Crystal record: Mg2PbSiAs4 (I-4)

Mg2PbSiAs4 was built from Mg2SnSiAs4 (I-4) by replacing Sn by Pb.

r2SCAN: meta-GGA DFT (our DFT code), gave the structure
HSE06: hybrid DFT (our DFT code), relaxed for itself
PBEsol: plane-wave DFT (our DFT code), relaxed for itself

Computing times, on virtual CPUs of a shared AMD EPYC server
Method | k-points | One run
r2SCAN (our DFT code) | 6×6×6 | 76 s on 1 CPU
PBEsol (our DFT code) | 6×6×6 | 43 s on 1 CPU
LAK (VASP) | 6×6×6 | not given
HSE06 (our DFT code) | 3×3×3 | 97 s on 1 CPU
CAM-B3LYP (our DFT code) | 3×3×3 | 1.9 min on 1 CPU
One run is the wall time to compute the 8-atom cell from scratch, at fixed geometry with those k-points, plus any analysis of its bands, orbitals and charges, which differs between methods. Semilocal runs correct the energies, forces and stresses of HSE06 (our DFT code) and CAM-B3LYP (our DFT code) for a coarse k-mesh, and a single run's time leaves them out.

Spin-orbit coupling is left out of the properties listed below, though the crystal holds Pb. The HSE06 k-mesh is coarse, which can put its gap about 0.05 eV off.

data_Mg2PbSiAs4
_symmetry_space_group_name_H-M 'I-4'
_symmetry_Int_Tables_number 82
_cell_length_a 6.018
_cell_length_b 6.018
_cell_length_c 11.576
_cell_angle_alpha 90
_cell_angle_beta 90
_cell_angle_gamma 90
loop_
_atom_site_label
_atom_site_fract_x
_atom_site_fract_y
_atom_site_fract_z
Mg1 0 0 0
Mg2 0.5 0 0.25
Si1 0 0.5 0.25
As1 0.2221 0.2616 0.1368
Pb1 0 0 0.5

Mg has 4 As at 2.60 to 2.64 Å; Si has 4 As at 2.36 Å.

Property | r2SCAN | HSE06 | PBEsol
Band gap (eV) | 0.86 | 1.28 | 0.59
Formation energy (eV/atom) | −0.348 | −0.317 | −0.193
Volume per atom (Å³) | 26.20 | 26.17 | 26.06
Bulk modulus (GPa) | n/a | 55 | 53
Harmonic-mean electron mass (m_e) | 0.335 | n/a | n/a
Harmonic-mean hole mass (m_e) | 0.22 | 0.23 | 0.15

In r2SCAN the valence edge is mainly As p. CAM-B3LYP typically makes a semiconductor's gap 2.5 eV too wide. The hybrid CAM-B3LYP in our DFT code disagrees on the band gap, giving 3.62 eV. BEEF-vdW in the program VASP disagrees on the harmonic-mean electron mass, giving 0.057 m_e.

At 0 K, r2SCAN finds no imaginary vibration at the zone centre.